Relaxed structures: Ge3Si7

In Ge3Si7, one Ge atom in 9 (next to 4 Ge) was replaced by C or Ga. All runs used one cell of 30 atoms, in which the atoms and the lattice relaxed.

Ge3Si7 (I-4m2), relaxed in LDA (CP2K):
{"group": "I-4m2", "cell": {"a": 3.851, "c": 27.226}, "sites": [["Ge", "2a", 0, 0, 0], ["Ge", "4f", 0, 0.5, 0.0523], ["Si", "2c", 0, 0.5, 0.25], ["Si", "4e", 0, 0, 0.2009], ["Si", "4e", 0, 0, 0.3971], ["Si", "4f", 0, 0.5, 0.6518]]}

C substituting for Ge (next to 4 Ge) in Ge3Si7 (I-4m2), 1 in 9, relaxed in r2SCAN (our DFT code):
{"group": "F222", "cell": {"a": 5.439, "b": 16.312, "c": 27.143}, "sites": [["C", "4b", 0, 0, 0.5], ["Ge", "8f", 0, 0.1623, 0], ["Ge", "8h", 0.25, 0.25, 0.0528], ["Ge", "16k", 0.2169, 0.0727, 0.545], ["Si", "4c", 0.25, 0.25, 0.25], ["Si", "8g", 0, 0, 0.0978], ["Si", "8g", 0, 0, 0.3001], ["Si", "8h", 0.25, 0.25, 0.6484], ["Si", "8i", 0.25, 0.0848, 0.75], ["Si", "16k", 0.0008, 0.168, 0.8002], ["Si", "16k", 0.0011, 0.1624, 0.3996], ["Si", "16k", 0.2423, 0.0831, 0.1502]]}

C substituting for Ge (next to 4 Ge) in Ge3Si7 (I-4m2), 1 in 9, relaxed in PBEsol (our DFT code):
{"group": "F222", "cell": {"a": 5.43, "b": 16.282, "c": 27.094}, "sites": [["C", "4b", 0, 0, 0.5], ["Ge", "8f", 0, 0.1623, 0], ["Ge", "8h", 0.25, 0.25, 0.0532], ["Ge", "16k", 0.2157, 0.0723, 0.5448], ["Si", "4c", 0.25, 0.25, 0.25], ["Si", "8g", 0, 0, 0.0976], ["Si", "8g", 0, 0, 0.3], ["Si", "8h", 0.25, 0.25, 0.6483], ["Si", "8i", 0.25, 0.085, 0.75], ["Si", "16k", 0.0006, 0.1619, 0.3994], ["Si", "16k", 0.0009, 0.1682, 0.8003], ["Si", "16k", 0.2416, 0.0829, 0.1503]]}

Ga substituting for Ge (next to 4 Ge) in Ge3Si7 (I-4m2), 1 in 9, relaxed in r2SCAN (our DFT code):
{"group": "F222", "cell": {"a": 5.497, "b": 16.445, "c": 27.741}, "sites": [["Ga", "4b", 0, 0, 0.5], ["Ge", "8f", 0, 0.1655, 0], ["Ge", "8h", 0.25, 0.25, 0.0526], ["Ge", "16k", 0.2486, 0.0822, 0.5531], ["Si", "4c", 0.25, 0.25, 0.25], ["Si", "8g", 0, 0, 0.1037], ["Si", "8g", 0, 0, 0.2989], ["Si", "8h", 0.25, 0.25, 0.6525], ["Si", "8i", 0.25, 0.083, 0.75], ["Si", "16k", 0.0002, 0.1664, 0.2012], ["Si", "16k", 0.0022, 0.1668, 0.6033], ["Si", "16k", 0.249, 0.0834, 0.3478]]}

Ga substituting for Ge (next to 4 Ge) in Ge3Si7 (I-4m2), 1 in 9, relaxed in PBEsol (our DFT code):
{"group": "F222", "cell": {"a": 5.488, "b": 16.416, "c": 27.709}, "sites": [["Ga", "4b", 0, 0, 0.5], ["Ge", "8f", 0, 0.1654, 0], ["Ge", "8h", 0.25, 0.25, 0.0527], ["Ge", "16k", 0.2483, 0.082, 0.5532], ["Si", "4c", 0.25, 0.25, 0.25], ["Si", "8g", 0, 0, 0.104], ["Si", "8g", 0, 0, 0.2988], ["Si", "8h", 0.25, 0.25, 0.6527], ["Si", "8i", 0.25, 0.083, 0.75], ["Si", "16k", 0.0002, 0.1664, 0.2013], ["Si", "16k", 0.0023, 0.1668, 0.6035], ["Si", "16k", 0.2489, 0.0834, 0.3477]]}

Ga substituting for Ge (next to 4 Ge) in Ge3Si7 (I-4m2), 1 in 9, relaxed in LDA (CP2K):
{"group": "F222", "cell": {"a": 5.439, "b": 16.261, "c": 27.422}, "sites": [["Ga", "4b", 0, 0, 0.5], ["Ge", "8f", 0, 0.1656, 0], ["Ge", "8h", 0.25, 0.25, 0.0523], ["Ge", "16k", 0.2489, 0.0822, 0.5528], ["Si", "4c", 0.25, 0.25, 0.25], ["Si", "8g", 0, 0, 0.1035], ["Si", "8g", 0, 0, 0.299], ["Si", "8h", 0.25, 0.25, 0.6524], ["Si", "8i", 0.25, 0.083, 0.75], ["Si", "16k", 0.0002, 0.1664, 0.2011], ["Si", "16k", 0.0022, 0.1668, 0.603], ["Si", "16k", 0.2488, 0.0834, 0.348]]}
